Relaxed structures: ZrTi4NbN6

One point defect at a time was put into ZrTi4NbN6: N vacancy (site 2 of 4); Ti vacancy (site 1 of 2). The perfect cell has 24 atoms. Its lattice was held, and the atoms relaxed.

A neutral N vacancy (site 2 of 4) in ZrTi4NbN6 (P2/m), 24-atom cell, relaxed in r2SCAN (VASP):
{"group": "C2/m", "cell": {"a": 8.684, "b": 8.686, "c": 6.866, "beta": 108.43}, "sites": [["N", "2b", 0, 0.5, 0], ["N", "4e", 0.25, 0.25, 0], ["N", "4i", 0.1645, 0.5, 0.6591], ["N", "4i", 0.1659, 0, 0.6609], ["N", "8j", 0.0848, 0.2509, 0.3396], ["Nb", "4g", 0, 0.2493, 0], ["Ti", "4i", 0.0849, 0.5, 0.3419], ["Ti", "4i", 0.0874, 0, 0.3473], ["Ti", "8j", 0.165, 0.2485, 0.6591], ["Zr", "4i", 0.2475, 0, 0.0006]]}

A neutral N vacancy (site 2 of 4) in ZrTi4NbN6 (P2/m), 24-atom cell, relaxed in PBEsol (VASP):
{"group": "C2/m", "cell": {"a": 8.619, "b": 8.621, "c": 6.81, "beta": 108.45}, "sites": [["N", "2b", 0, 0.5, 0], ["N", "4e", 0.25, 0.25, 0], ["N", "4i", 0.165, 0.5, 0.6588], ["N", "4i", 0.165, 0, 0.6607], ["N", "8j", 0.0848, 0.2501, 0.3393], ["Nb", "4g", 0, 0.253, 0], ["Ti", "4i", 0.0845, 0.5, 0.341], ["Ti", "4i", 0.0881, 0, 0.3498], ["Ti", "8j", 0.1651, 0.2489, 0.6607], ["Zr", "4i", 0.2479, 0, 0.0003]]}

A neutral Ti vacancy (site 1 of 2) in ZrTi4NbN6 (P2/m), 24-atom cell, relaxed in r2SCAN (VASP):
23
Lattice="4.3418 0 4.343 -4.3418 0 4.343 2.1709 -6.5137 0" pbc="T T T"
Zr 2.17 -6.459 2.115
Ti 2.171 -2.297 2.055
Ti 0 -4.298 2.168
N 0.002 -2.21 2.176
N 2.17 -0.027 2.173
N 2.171 -4.281 2.26
N 2.168 -6.507 4.343
Nb 0.037 -6.367 4.343
Nb 4.305 -6.397 4.343
N 0.028 -4.272 4.343
Ti 2.169 -4.292 4.343
N 4.31 -4.322 4.343
Ti 0.002 -2.324 4.343
Ti 4.343 -2.329 4.343
N 2.172 -2.191 4.343
N -2.167 -2.104 4.343
N 4.34 -0.134 4.343
N 2.171 -4.281 6.426
Ti 0 -4.298 6.518
N 0.002 -2.21 6.51
N 2.17 -0.027 6.513
Zr 2.17 -6.459 6.571
Ti 2.171 -2.297 6.631

A neutral Ti vacancy (site 1 of 2) in ZrTi4NbN6 (P2/m), 24-atom cell, relaxed in PBEsol (VASP):
23
Lattice="4.3097 0 4.3104 -4.3097 0 4.3104 2.1548 -6.4603 0" pbc="T T T"
Zr 2.153 -6.406 2.113
Ti 2.155 -2.269 2.062
Ti 0 -4.265 2.153
N 2.155 -4.242 2.228
N 0.002 -2.195 2.157
N 2.153 -0.022 2.155
N 2.149 -6.455 4.31
Nb 4.289 -6.369 4.31
Nb 0.017 -6.332 4.31
Ti 2.155 -4.254 4.31
N 4.287 -4.292 4.31
N 0.021 -4.241 4.31
Ti -0.011 -2.289 4.31
Ti 4.327 -2.304 4.31
N 2.158 -2.172 4.31
N -2.153 -2.101 4.31
N 4.31 -0.119 4.31
N 2.155 -4.242 6.393
Zr 2.153 -6.406 6.508
Ti 0 -4.265 6.468
N 0.002 -2.195 6.463
N 2.153 -0.022 6.466
Ti 2.155 -2.269 6.559
